KLiH2O2 (Pm)

KLiH2O2 was derived from NaLiH2O2 (Pm; itself made from NaOH by substitution) by replacing Na by K.

The geometry is from PBE (ABINIT, 44 Ha cutoff) under symmetry constraints. Values from the machine-learned potential SevenNet-0 follow a separate relaxation.

Computing times, on virtual CPUs of a shared server
Method | k-points | One run
PBE (ABINIT) | 9×9×6 | 2.5 min on 12 CPUs
SevenNet-0 | n/a | under 1 s on 1 CPU
One run is the wall time to compute the 6-atom cell from scratch, at fixed geometry with those k-points, plus any analysis of its bands, orbitals and charges, which differs between methods.

The cell's proportions changed by 25% as it relaxed. A machine-learned potential finds that this structure, once disturbed, distorts and gains at least 9 meV per atom.

The crystal is monoclinic (Pm). Its primitive cell in extended XYZ format, in Å:
6
Lattice="1.3622 -4.0172 0 0 0 3.6095 -5.7882 0.6518 0" pbc="T T T"
H -3.475 0.149 0
H -1.077 -3.324 1.805
Li -0.132 -1.85 0
O -0.646 -2.459 1.805
O -4.32 -0.311 0
K -3.628 -2.302 1.805

Property | Method and value
Band gap (eV) | PBE gives 3.07
Formation energy (eV/atom) | PBE gives −1.380, SevenNet-0 gives −1.423
Volume per atom (Å³) | PBE gives 13.45, SevenNet-0 gives 13.36

In PBE the gap is direct; the valence edge is mainly O p.

At 0 K, SevenNet-0 finds it unstable, with imaginary vibration at the zone centre (down to 281i cm⁻¹).